Tetragonal CsNi2S2 from first principles

This crystal was derived from CsCo2S2 (I4/mmm) by replacing Co by Ni.

How was it computed?
We optimised the atoms and lattice with plane-wave r2SCAN in our DFT code, keeping the symmetry. For comparison we relaxed it with PBEsol (our DFT code), the machine-learned potential PET-OMat-S and LDA (Quantum ESPRESSO).

Computing times, on virtual CPUs of a shared AMD EPYC server
Method | k-points | One run
r2SCAN (our DFT code) | 10×10×10 | 46 s on 1 CPU
r2SCAN (VASP) | 10×10×10 | not given
PBEsol (our DFT code) | 10×10×10 | 30 s on 1 CPU
LDA (Quantum ESPRESSO) | 10×10×10 | not given
r2SCAN+SOC (VASP) | 10×10×10 | not given
MVS (VASP) | 10×10×10 | not given
r2SCAN+rVV10 (VASP) | 10×10×10 | not given
PET-OMat-S | n/a | under 1 s on 1 CPU
PBEsol+DMFT (w2dynamics) | 10×10×10 | not given
One run is the wall time to compute the 5-atom cell from scratch, at fixed geometry with those k-points, plus any analysis of its bands, orbitals and charges, which differs between methods. DMFT's k-points and times are for primitive cells, which can have fewer atoms, and one run covers its bands and all the iterations of its loop.

The properties listed below are for a state with no moment on Ni. The formation energy's elemental references include the S8 molecule. The density of states is a broadened average over interpolated bands, and can be 20% or more from the value at the Fermi level itself.

Where are the atoms?
data_CsNi2S2
_symmetry_space_group_name_H-M 'I4/mmm'
_symmetry_Int_Tables_number 139
_cell_length_a 3.898
_cell_length_b 3.898
_cell_length_c 13.476
_cell_angle_alpha 90
_cell_angle_beta 90
_cell_angle_gamma 90
loop_
_atom_site_label
_atom_site_fract_x
_atom_site_fract_y
_atom_site_fract_z
S1 0 0 0.3316
Ni1 0 0.5 0.25
Cs1 0 0 0

What does the calculation predict?
Property | r2SCAN | PBEsol | PET-OMat-S | LDA
Formation energy (eV/atom) | −0.726 | −0.683 | −0.595 | n/a
Volume per atom (Å³) | 20.48 | 19.38 | 20.73 | 18.57
Bulk modulus (GPa) | n/a | 47 | 38 | n/a
Density of states at E_F (states/eV per atom) | 1.07 | 1.19 | n/a | 1.14
Shear modulus (GPa) | n/a | 28 | 17 | n/a
Debye temperature from elasticity (K) | n/a | 280 | 221 | n/a
Highest phonon at Γ (cm⁻¹) | 293 | 298 | 285 | n/a

It has no band gap in r2SCAN, and the states at the Fermi level are mainly Ni d. The hybrid HSE06 in our DFT code has no result, as it relaxes the crystal to another structure. Dynamical mean-field theory (PBEsol+DMFT in w2dynamics; U = 8.5 eV and J = 0.93 eV on Ni d; a static U of 3 eV on S p) describes the paramagnet at 600 K. Such results depend on U and J, and some true Mott insulators stay metals. The paramagnet is a Fermi liquid. It has a mass enhancement of 1.7 and no large unscreened d moment.

What is known of its stability?
At 0 K, r2SCAN finds no imaginary vibration at the zone centre.